MoCu3Al6 (P3m1)

This crystal was modelled from CoCu3Al6 (P3m1) by replacing Co by Mo.

The geometry is from r2SCAN (VASP, 500 eV cutoff) under symmetry constraints. Values from the machine-learned potential SevenNet-0 follow a separate relaxation.

Computing times, on virtual CPUs of a shared Intel Xeon server
Method | k-points | One run
r2SCAN (VASP) | 9×9×3 | not given
r2SCAN (GPAW) | 9×9×3 | 94 s on 8 CPUs
mBEEF (VASP) | 9×9×3 | not given
SevenNet-0 | n/a | under 1 s on 1 CPU
One run is the wall time to compute the 10-atom cell from scratch, at fixed geometry with those k-points, plus any analysis of its bands, orbitals and charges, which differs between methods.

A machine-learned potential finds that this structure, once disturbed, distorts and gains at least 20 meV per atom. The density of states is a broadened average over interpolated bands, and can be 20% or more from the value at the Fermi level itself.

{"space_group": "P3m1 (No. 156)", "abc_angstrom": [4.098, 4.098, 10.421], "angles": [90, 90, 120], "sites": [["Al", "1a", 0, 0, 0.2518], ["Al", "1a", 0, 0, 0.7392], ["Al", "1b", 0.3333, 0.6667, 0.3942], ["Al", "1b", 0.3333, 0.6667, 0.8793], ["Al", "1c", 0.6667, 0.3333, 0.0899], ["Al", "1c", 0.6667, 0.3333, 0.5682], ["Mo", "1a", 0, 0, 0.9944], ["Cu", "1a", 0, 0, 0.4903], ["Cu", "1b", 0.3333, 0.6667, 0.1568], ["Cu", "1b", 0.3333, 0.6667, 0.6334]]}

Property | Method and value
Formation energy (eV/atom) | r2SCAN gives −0.147, SevenNet-0 gives −0.211
Volume per atom (Å³) | r2SCAN gives 15.16, SevenNet-0 gives 15.42
Bulk modulus (GPa) | SevenNet-0 gives 98
Density of states at E_F (states/eV per atom) | r2SCAN gives 0.33

It has no band gap in r2SCAN, and the states at the Fermi level are mainly Mo d.

At 0 K, SevenNet-0 finds it unstable, with imaginary vibration in a supercell of 40 atoms (down to 65i cm⁻¹).